Relaxed structures: SnGeSi4

In SnGeSi4, every Si atom was replaced by C or Pb. Each began in the structure of SnGeSi4, and the atoms and the lattice relaxed within its symmetry.

SnGeSi4 (Cm), relaxed in r2SCAN (VASP):
{"group": "Cm", "cell": {"a": 13.239, "b": 3.996, "c": 5.669, "beta": 115.23}, "sites": [["Ge", "2a", 0.3447, 0, 0.8284], ["Si", "2a", 0.1665, 0.5, 0.2002], ["Si", "2a", 0.3355, 0.5, 0.5789], ["Si", "2a", 0.4891, 0.5, 0.4726], ["Si", "2a", 0.4997, 0, 0.2529], ["Sn", "2a", 0.1644, 0, 0.9171]]}

SnGeSi4 (Cm), relaxed in SCAN (VASP):
{"group": "Cm", "cell": {"a": 13.22, "b": 3.993, "c": 5.664, "beta": 115.2}, "sites": [["Ge", "2a", 0.3452, 0, 0.8285], ["Si", "2a", 0.1663, 0.5, 0.2008], ["Si", "2a", 0.3353, 0.5, 0.5778], ["Si", "2a", 0.4887, 0.5, 0.472], ["Si", "2a", 0.4999, 0, 0.254], ["Sn", "2a", 0.1646, 0, 0.9169]]}

SnGeSi4 (Cm), relaxed in AM05 (SIESTA):
{"group": "Cm", "cell": {"a": 13.284, "b": 4.012, "c": 5.684, "beta": 115.23}, "sites": [["Ge", "2a", 0.3446, 0, 0.8284], ["Si", "2a", 0.1664, 0.5, 0.1995], ["Si", "2a", 0.3355, 0.5, 0.5785], ["Si", "2a", 0.4893, 0.5, 0.4729], ["Si", "2a", 0.4999, 0, 0.2538], ["Sn", "2a", 0.1642, 0, 0.9169]]}

SnGeC4 (Cm), unstable to distortion according to a learned potential, relaxed in PBEsol (GPAW):
{"group": "Cm", "cell": {"a": 9.177, "b": 2.748, "c": 5.909, "beta": 107.27}, "sites": [["C", "2a", 0.032, 0.5, 0.367], ["C", "2a", 0.1756, 0.5, 0.3067], ["C", "2a", 0.324, 0.5, 0.4641], ["C", "2a", 0.4656, 0.5, 0.3923], ["Ge", "2a", 0.359, 0, 0.743], ["Sn", "2a", 0.1438, 0, 0.9769]]}

SnGeC4 (Cm), unstable to distortion according to a learned potential, relaxed in AM05 (SIESTA):
{"group": "Cm", "cell": {"a": 9.247, "b": 2.77, "c": 5.917, "beta": 107.3}, "sites": [["C", "2a", 0.0317, 0.5, 0.3674], ["C", "2a", 0.1756, 0.5, 0.3054], ["C", "2a", 0.3243, 0.5, 0.4672], ["C", "2a", 0.4656, 0.5, 0.3924], ["Ge", "2a", 0.3592, 0, 0.7426], ["Sn", "2a", 0.1437, 0, 0.975]]}

SnGePb4 (Cm), relaxed in PBEsol (GPAW):
{"group": "Cm", "cell": {"a": 15.582, "b": 4.653, "c": 6.674, "beta": 115.36}, "sites": [["Ge", "2a", 0.1702, 0.5, 0.1722], ["Pb", "2a", 0.0105, 0.5, 0.2447], ["Pb", "2a", 0.1671, 0, 0.9425], ["Pb", "2a", 0.3324, 0, 0.8271], ["Pb", "2a", 0.4977, 0.5, 0.5056], ["Sn", "2a", 0.3221, 0.5, 0.558]]}

SnGePb4 (Cm), relaxed in SCAN (VASP):
{"group": "Cm", "cell": {"a": 15.594, "b": 4.675, "c": 6.675, "beta": 115.27}, "sites": [["Ge", "2a", 0.3298, 0, 0.8326], ["Pb", "2a", 0.0018, 0, 0.5082], ["Pb", "2a", 0.168, 0.5, 0.1625], ["Pb", "2a", 0.333, 0.5, 0.6082], ["Pb", "2a", 0.4903, 0, 0.2252], ["Sn", "2a", 0.177, 0, 0.9133]]}

SnGePb4 (Cm), relaxed in AM05 (SIESTA):
{"group": "Cm", "cell": {"a": 15.766, "b": 4.709, "c": 6.757, "beta": 115.36}, "sites": [["Ge", "2a", 0.3296, 0, 0.8269], ["Pb", "2a", 0.0023, 0, 0.4943], ["Pb", "2a", 0.1676, 0.5, 0.1739], ["Pb", "2a", 0.3328, 0.5, 0.0574], ["Pb", "2a", 0.4897, 0, 0.7554], ["Sn", "2a", 0.1779, 0, 0.4421]]}
